Relaxed structures: RbAsCl3F

In RbAsCl3F, every As atom was replaced by P, Sb or Bi. Each began in the structure of RbAsCl3F, and the atoms and the lattice relaxed within its symmetry.

RbAsCl3F (P1), relaxed in HSE06 (our DFT code):
6
Lattice="-5.2198 0.0023 -0.0869 2.2945 -4.8674 0.0408 2.4472 1.3983 7.6435" pbc="T T T"
Rb -0.035 -0.112 0.183
Cl -2.712 -1.777 1.487
F 0.709 -1.456 3.914
As 2.422 -1.736 4.036
Cl -2.257 0.389 4.033
Cl 2.156 -1.868 6.488

RbAsCl3F (P1), relaxed in AM05 (SIESTA):
6
Lattice="-5.4434 -0.0179 0.1166 2.3759 -4.8354 -0.2095 2.264 1.6515 7.3318" pbc="T T T"
Rb -0.059 -0.17 0.409
Cl -2.786 -1.838 1.431
F 0.592 -1.233 3.462
As 2.349 -1.572 3.789
Cl -2.483 0.575 3.909
Cl 1.881 -1.624 6.218

RbPCl3F (P1), relaxed in r2SCAN (our DFT code):
6
Lattice="-5.1935 -0.0403 0.446 2.2478 -4.6846 -0.3319 1.7196 1.5823 6.9925" pbc="T T T"
Rb -0.16 -0.1 0.169
Cl -2.642 -1.777 1.785
F 0.492 -1.17 3.12
P 1.977 -1.541 3.549
Cl -2.459 0.333 4.207
Cl 1.104 -1.521 5.928

RbPCl3F (P1), relaxed in HSE06 (our DFT code):
6
Lattice="-5.2662 0.0149 0.0147 2.3248 -4.8221 -0.0282 2.3181 1.4171 7.5821" pbc="T T T"
Cl -2.766 -1.719 1.715
F 0.771 -1.417 3.837
P 2.327 -1.669 3.912
Cl -2.32 0.305 4.093
Cl 1.963 -1.794 6.52
Rb 2.248 1.325 7.554

RbPCl3F (P1), relaxed in AM05 (SIESTA):
6
Lattice="-5.3604 0.015 0.0876 2.3656 -4.8278 -0.1697 2.257 1.5876 7.222" pbc="T T T"
Rb -0.083 -0.093 0.268
Cl -2.775 -1.75 1.468
F 0.703 -1.329 3.497
P 2.318 -1.595 3.754
Cl -2.412 0.431 3.863
Cl 1.88 -1.611 6.1

RbSbCl3F (P1), relaxed in r2SCAN (our DFT code):
6
Lattice="-4.8471 0.084 0.0378 2.206 -5.0117 0.0497 2.0381 1.286 7.8106" pbc="T T T"
Rb -0.045 -0.109 0.198
Cl -2.503 -1.845 1.59
F 0.394 -1.564 3.925
Sb -2.571 -1.892 4.181
Cl -2.107 0.458 4.296
Cl 1.784 -1.951 6.714

RbSbCl3F (P1), relaxed in HSE06 (our DFT code):
6
Lattice="-4.9737 0.0876 -0.1064 2.2678 -5.089 0.159 2.3459 1.2387 7.9495" pbc="T T T"
Rb -0.026 -0.117 0.09
Cl -2.595 -1.764 1.541
Sb -2.524 -1.934 4.13
F 0.555 -1.662 4.167
Cl -2.069 0.395 4.296
Cl 2.163 -2.098 6.828

RbSbCl3F (P1), relaxed in AM05 (SIESTA):
6
Lattice="-4.6981 0.1231 -0.0999 2.1761 -5.1393 0.1383 2.1926 1.2615 8.085" pbc="T T T"
Rb 0.038 -0.117 0.158
Cl -2.397 -1.9 1.58
Sb -2.343 -1.909 4.212
F 0.353 -1.675 4.242
Cl -2.021 0.517 4.255
Cl 2.133 -2.031 6.941

RbBiCl3F (started in Cm), relaxed in r2SCAN (our DFT code):
6
Lattice="-4.4257 0.1292 -0.094 2.0649 -5.0139 0.1859 2.0688 1.1471 8.3771" pbc="T T T"
Rb -4.241 -0.072 0.059
Cl -2.116 -1.991 1.706
Bi -2.172 -1.948 4.393
F 0.057 -1.509 4.371
Cl -2.098 0.617 4.477
Cl 2.193 -2.104 7.181

RbBiCl3F (started in Cm), relaxed in HSE06 (our DFT code):
6
Lattice="-4.4736 0.132 -0.0952 2.086 -5.1095 0.1728 2.0956 1.1884 8.425" pbc="T T T"
Rb -4.282 -0.054 0.041
Cl -2.135 -1.952 1.724
Bi -2.193 -1.932 4.408
F 0.053 -1.606 4.413
Cl -2.125 0.582 4.496
Cl 2.225 -2.125 7.199

RbBiCl3F (Cm), relaxed in AM05 (SIESTA):
{"group": "Cm", "cell": {"a": 9.803, "b": 4.464, "c": 9.282, "beta": 114.05}, "sites": [["Bi", "2a", 0.4628, 0, 0.4758], ["Cl", "2a", 0.0935, 0.5, 0.7952], ["Cl", "2a", 0.1871, 0, 0.4631], ["Cl", "2a", 0.3474, 0, 0.1557], ["F", "2a", 0.4033, 0.5, 0.4845], ["Rb", "2a", 0.4725, 0.5, 0.9779]]}

RbPCl3F (P1), held on the lattice of RbAsCl3F, relaxed in PBEsol (our DFT code):
6
Lattice="-5.1152 -0.0069 0.0084 2.2403 -4.7368 -0.0052 2.2659 1.3725 7.4292" pbc="T T T"
Rb -0.064 -0.091 0.175
Cl -2.649 -1.729 1.551
F 0.692 -1.409 3.731
P 2.26 -1.668 3.911
Cl -2.236 0.306 4.027
Cl 1.906 -1.78 6.283

RbPCl3F (P1), held on the lattice of RbAsCl3F, relaxed in r2SCAN (our DFT code):
6
Lattice="-5.1797 -0.0227 0.2592 2.2538 -4.7548 -0.2879 1.9337 1.6578 7.246" pbc="T T T"
Rb -0.116 -0.091 0.24
Cl -2.645 -1.794 1.682
F 0.574 -1.23 3.357
P 2.093 -1.522 3.717
Cl -2.403 0.411 4.04
Cl 1.419 -1.461 6.092

RbPCl3F (P1), held on the lattice of RbAsCl3F, relaxed in HSE06 (our DFT code):
6
Lattice="-5.2551 -0.006 -0.0211 2.3026 -4.8503 -0.0065 2.3706 1.427 7.5876" pbc="T T T"
Cl -2.761 -1.746 1.689
P 2.35 -1.673 3.922
F 0.788 -1.451 3.869
Cl -2.321 0.294 4.053
Cl 2.019 -1.797 6.537
Rb 2.317 1.336 7.55

RbPCl3F (P1), held on the lattice of RbAsCl3F, relaxed in AM05 (SIESTA):
6
Lattice="-5.3553 -0.0079 -0.0053 2.3446 -4.8682 -0.0821 2.3921 1.5411 7.4725" pbc="T T T"
Rb -0.063 -0.092 0.225
Cl -2.788 -1.766 1.513
F 0.76 -1.422 3.733
P 2.391 -1.628 3.911
Cl -2.404 0.395 3.93
Cl 2.06 -1.691 6.289
